Computed properties of HgCd3S3Se (P3m1)

This crystal was derived from HgZn3S3Se (P3m1; itself made from ZnS by substitution) by replacing Zn by Cd.

The geometry is from PBEsol (Quantum ESPRESSO, 45 Ry cutoff) under symmetry constraints. Single-point runs followed with the hybrid HSE06@PBE (GPAW). Values from the machine-learned potential PET-OMat-S follow a separate relaxation.

Computing times, on virtual CPUs of a shared server
Method | k-points | One run
PBEsol (Quantum ESPRESSO) | 7×7×2 | not given
GLLB-SC (GPAW) | 7×7×2 | 44 s on 2 CPUs
HSE06@PBE (GPAW) | 4×4×1 | 56 s on 2 CPUs
PET-OMat-S | n/a | under 1 s on 1 CPU
One run is the wall time to compute the 8-atom cell from scratch, at fixed geometry with those k-points, plus any analysis of its bands, orbitals and charges, which differs between methods.

Spin-orbit coupling is left out of the properties listed below, though the crystal holds Hg. The formation energy's elemental references include the S8 molecule.

The crystal is trigonal (P3m1). Its primitive cell in POSCAR format:
HgCd3S3Se
1.0
3.6218 0 2.0911
-3.6218 0 2.0911
0 -13.6355 0
S Cd Se Hg
3 3 1 1
Direct
0.6667 0.3333 0.8068
0 0 0.5631
0.6667 0.3333 0.3151
0.6667 0.3333 0.9921
0 0 0.7493
0 0 0.2574
0 0 0.0637
0.6667 0.3333 0.5024

Hg has 4 S at 2.55 Å.

Property | Method and value
Band gap (eV) | PBEsol gives 0.31, HSE06@PBE gives 1.32
Formation energy (eV/atom) | PBEsol gives −0.492, PET-OMat-S gives −0.506
Volume per atom (Å³) | PBEsol gives 25.82, PET-OMat-S gives 27.28
Bulk modulus (GPa) | PET-OMat-S gives 50
Harmonic-mean electron mass (m_e) | PBEsol gives 0.048
Harmonic-mean hole mass (m_e) | PBEsol gives 0.14

In PBEsol the gap is direct; the valence edge is mainly Se p and S p; the conduction edge is mainly Cd s, Hg s and S s. In GPAW, PBEsol gives a band gap of 0.39 eV.

At 0 K, PET-OMat-S finds no imaginary vibration in a supercell of 32 atoms.